Monoclinic Zn2Hg2S2TeSe from first principles

Zn2Hg2S2TeSe was derived from CdHgSSe (P3m1; itself made from CdSe by substitution) by replacing Cd by Zn, then replacing 50% of the Se by Te in an ordered pattern.

VASP relaxed the cell in PBE, with PBE PAW potentials (S, Zn, Se, Te, Hg), a 450 eV cutoff, Gaussian smearing of 0.02 eV. A copy was also relaxed with the machine-learned potential PET-OMat-S.

Computing times, on virtual CPUs of a shared server
Method | k-points | One run
PBE (VASP) | 4×7×4 | 3.3 min on 1 CPU
PET-OMat-S | n/a | under 1 s on 1 CPU
One run is the wall time to compute the 8-atom cell from scratch, at fixed geometry with those k-points, plus any analysis of its bands, orbitals and charges, which differs between methods.

The formation energy's elemental references include the S8 molecule.

The crystal is monoclinic (Pm). Its primitive cell in fractional coordinates:
a, b, c = 6.907, 4.223, 7.321 Å; α, β, γ = 90°, 90.04°, 90°
S 0.642 0 0.3387
S 0.6465 0.5 0.8284
Te 0.113 0 0.0022
Se 0.1073 0.5 0.498
Zn 0.9825 0 0.3477
Zn 0.9858 0.5 0.8178
Hg 0.5197 0 0.0002
Hg 0.4998 0.5 0.5005

At 0 K, PET-OMat-S finds no imaginary vibration in a supercell of 32 atoms.

Method | Formation energy (eV/atom) | Volume per atom (Å³) | Bulk modulus (GPa)
PBE | −0.375 | 26.69 | n/a
PET-OMat-S | −0.384 | 26.69 | 49

It has no band gap in PBE. The force field Stillinger-Weber disagrees on the bulk modulus, giving 69 GPa.